Relaxed structures: BaTiO3

The amount of Sr in BaTiO3 was varied, by putting it in place of one Ba atom in cells of 40 and 20 atoms. In each cell the atoms and the lattice relaxed.

BaTiO3 (P4mm), relaxed in optB88-vdW (Quantum ESPRESSO):
{"group": "P4mm", "cell": {"a": 3.99, "c": 4.093}, "sites": [["Ba", "1a", 0, 0, 0.0062], ["O", "1b", 0.5, 0.5, 0.9744], ["O", "2c", 0, 0.5, 0.487], ["Ti", "1b", 0.5, 0.5, 0.5224]]}

Sr substituting for Ba in BaTiO3 (P4mm), 12.5% Sr, relaxed in HSE06 (our DFT code):
{"group": "I4mm", "cell": {"a": 11.153, "c": 8.211}, "sites": [["Ba", "2a", 0, 0, 0.5045], ["Ba", "4b", 0, 0.5, 0.0051], ["Ba", "8c", 0.2498, 0.2498, 0.505], ["O", "8c", 0.1235, 0.1235, 0.2385], ["O", "8c", 0.1242, 0.1242, 0.7442], ["O", "8d", 0, 0.2468, 0.9849], ["O", "8d", 0, 0.2487, 0.4821], ["O", "16e", 0.1252, 0.3744, 0.7432], ["Sr", "2a", 0, 0, 0.0148], ["Ti", "8d", 0, 0.2481, 0.7658], ["Ti", "8d", 0, 0.2495, 0.2625]]}

Sr substituting for Ba in BaTiO3 (P4mm), 12.5% Sr, relaxed in PBEsol (our DFT code):
{"group": "I4mm", "cell": {"a": 11.167, "c": 8.051}, "sites": [["Ba", "2a", 0, 0, 0.4978], ["Ba", "4b", 0, 0.5, 0.4974], ["Ba", "8c", 0.2499, 0.2499, 0.4975], ["O", "8c", 0.1235, 0.1235, 0.7605], ["O", "8c", 0.1241, 0.1241, 0.2544], ["O", "8d", 0, 0.2475, 0.0104], ["O", "8d", 0, 0.2487, 0.5119], ["O", "16e", 0.1253, 0.3745, 0.2562], ["Sr", "2a", 0, 0, 0.9907], ["Ti", "8d", 0, 0.2485, 0.2388], ["Ti", "8d", 0, 0.2493, 0.7413]]}

Sr substituting for Ba in BaTiO3 (P4mm), 12.5% Sr, relaxed in r2SCAN (our DFT code):
{"group": "I4mm", "cell": {"a": 11.213, "c": 8.171}, "sites": [["Ba", "2a", 0, 0, 0.5031], ["Ba", "4b", 0, 0.5, 0.0036], ["Ba", "8c", 0.2498, 0.2498, 0.5035], ["O", "8c", 0.1234, 0.1234, 0.239], ["O", "8c", 0.1241, 0.1241, 0.7453], ["O", "8d", 0, 0.2469, 0.9871], ["O", "8d", 0, 0.2486, 0.4848], ["O", "16e", 0.1253, 0.3744, 0.7437], ["Sr", "2a", 0, 0, 0.0112], ["Ti", "8d", 0, 0.2482, 0.7639], ["Ti", "8d", 0, 0.2493, 0.2608]]}

Sr substituting for Ba in BaTiO3 (P4mm), 12.5% Sr, relaxed in r2SCAN+SOC (our DFT code):
{"group": "I4mm", "cell": {"a": 11.213, "c": 8.172}, "sites": [["Ba", "2a", 0, 0, 0.5031], ["Ba", "4b", 0, 0.5, 0.0036], ["Ba", "8c", 0.2498, 0.2498, 0.5036], ["O", "8c", 0.1234, 0.1234, 0.2389], ["O", "8c", 0.1241, 0.1241, 0.7453], ["O", "8d", 0, 0.247, 0.9871], ["O", "8d", 0, 0.2486, 0.4847], ["O", "16e", 0.1253, 0.3744, 0.7437], ["Sr", "2a", 0, 0, 0.0112], ["Ti", "8d", 0, 0.2482, 0.7639], ["Ti", "8d", 0, 0.2493, 0.2607]]}

Sr substituting for Ba in BaTiO3 (P4mm), 12.5% Sr, relaxed in optB88-vdW (CP2K):
{"group": "I4mm", "cell": {"a": 11.304, "c": 8.27}, "sites": [["Ba", "2a", 0, 0, 0.4974], ["Ba", "4b", 0, 0.5, 0.4967], ["Ba", "8c", 0.2497, 0.2497, 0.4968], ["O", "8c", 0.1233, 0.1233, 0.7614], ["O", "8c", 0.1238, 0.1238, 0.2546], ["O", "8d", 0, 0.2464, 0.0132], ["O", "8d", 0, 0.2482, 0.5161], ["O", "16e", 0.1253, 0.3741, 0.2562], ["Sr", "2a", 0, 0, 0.9893], ["Ti", "8d", 0, 0.248, 0.2349], ["Ti", "8d", 0, 0.2491, 0.7385]]}

Sr substituting for Ba in BaTiO3 (P4mm), 25% Sr, relaxed in HSE06 (our DFT code):
{"group": "I4mm", "cell": {"a": 7.872, "c": 8.157}, "sites": [["Ba", "2a", 0, 0, 0.5032], ["Ba", "4b", 0, 0.5, 0.0042], ["O", "8c", 0.2461, 0.2461, 0.9847], ["O", "8d", 0, 0.2477, 0.2422], ["O", "8d", 0, 0.2495, 0.7417], ["Sr", "2a", 0, 0, 0.0149], ["Ti", "8c", 0.2489, 0.2489, 0.7632]]}

Sr substituting for Ba in BaTiO3 (P4mm), 25% Sr, relaxed in PBEsol (our DFT code):
{"group": "I4mm", "cell": {"a": 7.878, "c": 8.013}, "sites": [["Ba", "2a", 0, 0, 0.5016], ["Ba", "4b", 0, 0.5, 0.002], ["O", "8c", 0.2472, 0.2472, 0.9898], ["O", "8d", 0, 0.2477, 0.2423], ["O", "8d", 0, 0.2492, 0.7437], ["Sr", "2a", 0, 0, 0.009], ["Ti", "8c", 0.2494, 0.2494, 0.7591]]}

Sr substituting for Ba in BaTiO3 (P4mm), 25% Sr, relaxed in r2SCAN (our DFT code):
{"group": "I4mm", "cell": {"a": 7.911, "c": 8.123}, "sites": [["Ba", "2a", 0, 0, 0.5022], ["Ba", "4b", 0, 0.5, 0.0029], ["O", "8c", 0.2466, 0.2466, 0.9871], ["O", "8d", 0, 0.2476, 0.2422], ["O", "8d", 0, 0.2492, 0.7431], ["Sr", "2a", 0, 0, 0.0109], ["Ti", "8c", 0.2492, 0.2492, 0.7613]]}

Sr substituting for Ba in BaTiO3 (P4mm), 25% Sr, relaxed in optB88-vdW (Quantum ESPRESSO):
{"group": "I4mm", "cell": {"a": 7.947, "c": 8.095}, "sites": [["Ba", "2a", 0, 0, 0.5015], ["Ba", "4b", 0, 0.5, 0.0019], ["O", "8c", 0.2469, 0.2469, 0.9893], ["O", "8d", 0, 0.2476, 0.2424], ["O", "8d", 0, 0.2491, 0.7439], ["Sr", "2a", 0, 0, 0.0087], ["Ti", "8c", 0.2494, 0.2494, 0.7593]]}

Sr substituting for Ba in BaTiO3 (P4mm), 25% Sr, relaxed in r2SCAN+SOC (our DFT code):
{"group": "I4mm", "cell": {"a": 7.912, "c": 8.123}, "sites": [["Ba", "2a", 0, 0, 0.5022], ["Ba", "4b", 0, 0.5, 0.0029], ["O", "8c", 0.2465, 0.2465, 0.9871], ["O", "8d", 0, 0.2476, 0.2423], ["O", "8d", 0, 0.2492, 0.7431], ["Sr", "2a", 0, 0, 0.0111], ["Ti", "8c", 0.2492, 0.2492, 0.7614]]}
